Relaxed structures: HgRhF6

One point defect at a time was put into HgRhF6: Hg vacancy; Rh interstitial; Hg interstitial. The perfect cell has 32 atoms. Its lattice was held, and the atoms relaxed.

A neutral Hg vacancy in HgRhF6 (R-3), 32-atom cell, spin-polarized, relaxed in r2SCAN:
{"group": "R-3", "cell": {"a": 10.293, "c": 14.64}, "sites": [["F", "18f", 0.0072, 0.348, 0.5709], ["F", "18f", 0.012, 0.8559, 0.5769], ["F", "18f", 0.0219, 0.8275, 0.9084], ["F", "18f", 0.0235, 0.1768, 0.7552], ["Hg", "9e", 0, 0.5, 0], ["Rh", "3b", 0, 0, 0.5], ["Rh", "9d", 0, 0.5, 0.5]]}

A neutral Hg vacancy in HgRhF6 (R-3), 32-atom cell, spin-polarized, relaxed in PBEsol:
{"group": "R-3", "cell": {"a": 10.33, "c": 14.583}, "sites": [["F", "18f", 0.0058, 0.348, 0.5714], ["F", "18f", 0.0099, 0.855, 0.5767], ["F", "18f", 0.0227, 0.8281, 0.909], ["F", "18f", 0.0234, 0.1777, 0.7556], ["Hg", "9e", 0, 0.5, 0], ["Rh", "3b", 0, 0, 0.5], ["Rh", "9d", 0, 0.5, 0.5]]}

A neutral Hg vacancy in HgRhF6 (R-3), 32-atom cell, spin-polarized, relaxed in r2SCAN+rVV10:
{"group": "R-3", "cell": {"a": 10.133, "c": 14.535}, "sites": [["F", "18f", 0.002, 0.3219, 0.9032], ["F", "18f", 0.0177, 0.8571, 0.5774], ["F", "18f", 0.0195, 0.8254, 0.91], ["F", "18f", 0.0249, 0.1725, 0.7546], ["Hg", "9e", 0, 0.5, 0], ["Rh", "3b", 0, 0, 0.5], ["Rh", "9d", 0, 0.5, 0.5]]}

A neutral Rh interstitial in HgRhF6 (R-3), 32-atom cell, spin-polarized, relaxed in r2SCAN:
{"group": "R3", "cell": {"a": 10.293, "c": 14.64}, "sites": [["F", "9b", 0.0016, 0.3555, 0.3933], ["F", "9b", 0.0126, 0.6535, 0.9223], ["F", "9b", 0.0193, 0.8671, 0.0924], ["F", "9b", 0.0433, 0.8296, 0.4193], ["F", "9b", 0.1346, 0.4492, 0.225], ["F", "9b", 0.157, 0.1253, 0.7109], ["F", "9b", 0.1609, 0.0371, 0.9109], ["F", "9b", 0.1675, 0.022, 0.2625], ["Hg", "3a", 0, 0, 0.5047], ["Hg", "9b", 0.0545, 0.5539, 0.4867], ["Rh", "3a", 0, 0, 0.1851], ["Rh", "3a", 0, 0, 0.9938], ["Rh", "9b", 0.0038, 0.4845, 0.9891]]}

A neutral Rh interstitial in HgRhF6 (R-3), 32-atom cell, spin-polarized, relaxed in PBEsol:
{"group": "R3", "cell": {"a": 10.33, "c": 14.583}, "sites": [["F", "9b", 0.0051, 0.3544, 0.3922], ["F", "9b", 0.0091, 0.6904, 0.2557], ["F", "9b", 0.0176, 0.8674, 0.0928], ["F", "9b", 0.0426, 0.8286, 0.4194], ["F", "9b", 0.1381, 0.4472, 0.2236], ["F", "9b", 0.1583, 0.1278, 0.7099], ["F", "9b", 0.1597, 0.0357, 0.9128], ["F", "9b", 0.1654, 0.019, 0.264], ["Hg", "3a", 0, 0, 0.5034], ["Hg", "9b", 0.0545, 0.5498, 0.4865], ["Rh", "3a", 0, 0, 0.1863], ["Rh", "3a", 0, 0, 0.9953], ["Rh", "9b", 0.0047, 0.4884, 0.9885]]}

A neutral Rh interstitial in HgRhF6 (R-3), 32-atom cell, spin-polarized, relaxed in r2SCAN+rVV10:
{"group": "R3", "cell": {"a": 10.133, "c": 14.535}, "sites": [["F", "9b", 0.0055, 0.6463, 0.9209], ["F", "9b", 0.0242, 0.8678, 0.0915], ["F", "9b", 0.0245, 0.3396, 0.7286], ["F", "9b", 0.0403, 0.8279, 0.4185], ["F", "9b", 0.1265, 0.4507, 0.2262], ["F", "9b", 0.1552, 0.1202, 0.7114], ["F", "9b", 0.1644, 0.0424, 0.9093], ["F", "9b", 0.1711, 0.0285, 0.263], ["Hg", "3a", 0, 0, 0.5071], ["Hg", "9b", 0.0552, 0.557, 0.4868], ["Rh", "3a", 0, 0, 0.1844], ["Rh", "3a", 0, 0, 0.9929], ["Rh", "9b", 0.0044, 0.4804, 0.9895]]}

A neutral Hg interstitial in HgRhF6 (R-3), 32-atom cell, spin-polarized, relaxed in r2SCAN:
{"group": "R3", "cell": {"a": 10.293, "c": 14.64}, "sites": [["F", "9b", 0.0009, 0.6362, 0.5774], ["F", "9b", 0.0342, 0.874, 0.076], ["F", "9b", 0.0365, 0.1612, 0.2708], ["F", "9b", 0.05, 0.8228, 0.7264], ["F", "9b", 0.0775, 0.337, 0.4211], ["F", "9b", 0.1554, 0.0169, 0.9054], ["F", "9b", 0.1579, 0.7006, 0.0781], ["F", "9b", 0.1928, 0.4685, 0.2559], ["Hg", "3a", 0, 0, 0.4869], ["Hg", "3a", 0, 0, 0.7784], ["Hg", "9b", 0.1463, 0.3917, 0.825], ["Rh", "3a", 0, 0, 0.991], ["Rh", "9b", 0.0111, 0.5522, 0.9978]]}

A neutral Hg interstitial in HgRhF6 (R-3), 32-atom cell, spin-polarized, relaxed in PBEsol:
{"group": "R3", "cell": {"a": 10.33, "c": 14.583}, "sites": [["F", "9b", 0.0303, 0.6935, 0.9108], ["F", "9b", 0.0331, 0.1612, 0.2712], ["F", "9b", 0.0357, 0.8758, 0.0754], ["F", "9b", 0.0442, 0.8208, 0.7249], ["F", "9b", 0.0734, 0.3372, 0.4218], ["F", "9b", 0.1549, 0.0204, 0.9067], ["F", "9b", 0.1557, 0.6954, 0.0786], ["F", "9b", 0.187, 0.4663, 0.2545], ["Hg", "3a", 0, 0, 0.4885], ["Hg", "3a", 0, 0, 0.7784], ["Hg", "9b", 0.15, 0.3888, 0.8251], ["Rh", "3a", 0, 0, 0.9917], ["Rh", "9b", 0.0112, 0.5469, 0.9976]]}

A neutral Hg interstitial in HgRhF6 (R-3), 32-atom cell, spin-polarized, relaxed in r2SCAN+rVV10:
{"group": "R3", "cell": {"a": 10.133, "c": 14.535}, "sites": [["F", "9b", 0.005, 0.6365, 0.5726], ["F", "9b", 0.0349, 0.873, 0.0787], ["F", "9b", 0.0379, 0.1587, 0.2733], ["F", "9b", 0.0612, 0.8292, 0.7227], ["F", "9b", 0.0888, 0.3365, 0.4251], ["F", "9b", 0.1586, 0.0187, 0.9072], ["F", "9b", 0.1601, 0.7114, 0.077], ["F", "9b", 0.1924, 0.4672, 0.2551], ["Hg", "3a", 0, 0, 0.4837], ["Hg", "3a", 0, 0, 0.7796], ["Hg", "9b", 0.1374, 0.3933, 0.8254], ["Rh", "3a", 0, 0, 0.9929], ["Rh", "9b", 0.0107, 0.559, 0.997]]}
